Relaxed structures: Mn3IrAl3Sn

Biaxial strain was applied to Mn3IrAl3Sn in the (0001) plane. Positive strain is tensile. Indices refer to the conventional cell of the ordered crystal (P-6m2). The atoms and the rest of the lattice relaxed, so that the only stress is the imposed one.

Mn3IrAl3Sn (P-6m2), -0.8% biaxial strain in the (0001) plane, spin-polarized, relaxed in PBE (GPAW):
{"group": "P-6m2", "cell": {"a": 5.342, "c": 4.582}, "sites": [["Al", "3k", 0.3433, 0.1716, 0.5], ["Ir", "1d", "1/3", "2/3", 0.5], ["Mn", "3j", 0.0027, 0.5014, 0], ["Sn", "1a", 0, 0, 0]]}

Mn3IrAl3Sn (P-6m2), -1.6% biaxial strain in the (0001) plane, spin-polarized, relaxed in PBE (GPAW):
{"group": "P-6m2", "cell": {"a": 5.299, "c": 4.604}, "sites": [["Al", "3k", 0.3423, 0.1711, 0.5], ["Ir", "1d", "1/3", "2/3", 0.5], ["Mn", "3j", 0.0019, 0.5009, 0], ["Sn", "1a", 0, 0, 0]]}

Mn3IrAl3Sn (P-6m2), -2.4% biaxial strain in the (0001) plane, spin-polarized, relaxed in PBE (GPAW):
{"group": "P-6m2", "cell": {"a": 5.256, "c": 4.627}, "sites": [["Al", "3k", 0.3414, 0.1707, 0.5], ["Ir", "1d", "1/3", "2/3", 0.5], ["Mn", "3j", 0.0013, 0.5006, 0], ["Sn", "1a", 0, 0, 0]]}

Mn3IrAl3Sn (P-6m2), -2.4% biaxial strain in the (0001) plane, other dimensions held, spin-polarized, relaxed in PBE (GPAW):
{"group": "P-6m2", "cell": {"a": 5.256, "c": 4.558}, "sites": [["Al", "3k", 0.3422, 0.1711, 0.5], ["Ir", "1d", "1/3", "2/3", 0.5], ["Mn", "3j", 0.0001, 0.5001, 0], ["Sn", "1a", 0, 0, 0]]}
